Orthorhombic CoIrGeSi from first principles

CoIrGeSi was modelled from CoNiGeSi (Pmm2; itself made from NiSi by substitution) by replacing Ni by Ir.

The geometry is from PBE (VASP, 500 eV cutoff) under symmetry constraints. Single-point runs followed with MS2 (VASP). Values from the machine-learned potential PET-OMat-S follow a separate relaxation.

Computing times, on virtual CPUs of a shared server
Method | k-points | One run
PBE (VASP) | 13×12×8 | 4.2 min on 1 CPU
MS2 (VASP) | 13×12×8 | 4.9 min on 4 CPUs
PET-OMat-S | n/a | under 1 s on 1 CPU
One run is the wall time to compute the 4-atom cell from scratch, at fixed geometry with those k-points, plus any analysis of its bands, orbitals and charges, which differs between methods.

The density of states is a broadened average over interpolated bands, and can be 20% or more from the value at the Fermi level itself. The Fermi velocity is from interpolated bands, which at times puts it 10 to 20% too low. Bulk CoIrGeSi was computed with parallel spins. At its relaxed geometry under PBE, the lower of two antiparallel starts ends within 15 meV per magnetic atom, so the true order is left open.

Property | Method and value
Formation energy (eV/atom) | PBE gives −0.237, PET-OMat-S gives −0.226
Spin moment per atom (μB) | PBE gives 0.16, MS2 gives 0.19
Volume per atom (Å³) | PBE gives 13.41, PET-OMat-S gives 13.40
Bulk modulus (GPa) | PET-OMat-S gives 183
Density of states at E_F (states/eV per atom) | PBE gives 0.49, MS2 gives 0.41
Mean Fermi velocity (10⁵ m/s) | PBE gives 3.7, MS2 gives 4.2

It has no band gap in PBE, and the states at the Fermi level are mainly Co d and Ir d.

At 0 K, PET-OMat-S finds no imaginary vibration in a supercell of 64 atoms.

The crystal is orthorhombic (Pmm2). Its primitive cell in fractional coordinates:
a, b, c = 2.908, 3.623, 5.094 Å; α, β, γ = 90°, 90°, 90°
Si 0.5 0.5 0.8261
Co 0 0 0.6852
Ir 0.5 0.5 0.3412
Ge 0 0 0.1475